Crystal record: V10Fe2CdSn3 (Pmmm)

The starting structure is that of V12AlSn3 (Pmmm), with the V on one of its sites replaced by Fe, and Al replaced by Cd.

Method
VASP relaxed the atoms and the lattice in PBE, with PBE PAW potentials (V_pv, Fe_pv, Cd, Sn_d), a 520 eV cutoff, Gaussian smearing of 0.1 eV and 5×6×3 k-points along the computed cell's own vectors. The spins are collinear and spin–orbit coupling is left out, so no moment has an orbital part. An atom's moment is the part within a sphere round it, so the atoms' moments needn't add up to the cell's. In a test, such moments on V to Ni lay typically 0.2 to 0.4 μB from measured ordered moments. In a test, a search of spin orders like the one below ended with antiparallel spins for three in four known antiferromagnets, and with parallel ones for seven in eight ferromagnets.

Computing times, on virtual CPUs of a shared server
Method | k-points | Work | Runs | Total CPU time
PBE (VASP) | 5×6×3 | 1 cell of 16 atoms, relaxed | 6 | 4 h
A total includes any relaxation, mostly from another method's geometry, and further runs for band edges, spin states, other properties or references, whose cells and meshes can differ.

The PBE formation energy is against the pure elements, each relaxed by the same method, and has no fitted corrections. In a test on known compounds, such values lay typically 0.05 eV per atom from measured enthalpies, and over 0.18 in one case of ten.

Structure
The crystal is orthorhombic (Pmmm). Its 16-atom cell in extended XYZ format, in Å:
16
Lattice="4.941 0 0 0 4.948 0 0 0 9.7785" pbc="T T T"
V 0 2.474 6.09
V 0 2.474 1.319
V 2.47 3.708 2.456
V 2.47 3.708 7.322
V 1.236 0 0
V 0 2.474 3.689
V 0 2.474 8.46
V 2.47 1.24 2.456
V 2.47 1.24 7.322
V 3.705 0 0
Fe 1.248 0 4.889
Fe 3.693 0 4.889
Cd 2.47 2.474 4.889
Sn 2.47 2.474 0
Sn 0 0 2.49
Sn 0 0 7.289

Spin moments in μB, in the same order of atoms:
PBE: −0.41 −0.02 −0.30 −0.30 0.00 −0.41 −0.02 −0.30 −0.30 0.00 2.02 2.02 −0.02 0.00 −0.01 −0.01

Results
Property | Method and value
Net spin moment of the 16-atom cell | PBE gives 1.42 μB
Formation energy | PBE gives 0.046 eV/atom
Volume | PBE gives 14.94 Å³ per atom

In PBE the state given has antiparallel spins that don't cancel, and no gap or one of under 0.1 eV. Its spins started with sizes of 2.5 μB on V and 3 μB on Fe. The crystal was first relaxed from a start with parallel spins, and two other patterns of signs were then tried at that geometry. The first state is the one given. The nearest other had antiparallel spins that cancel, and lay 26 meV per atom of Fe or V above it. An order that wasn't tried may lie lower. The relaxation kept the symmetry of the atoms and their starting spins. Any distortions of under 0.02 Å were then averaged out.

As the formation energy is positive, the crystal is unstable against its elements in this method.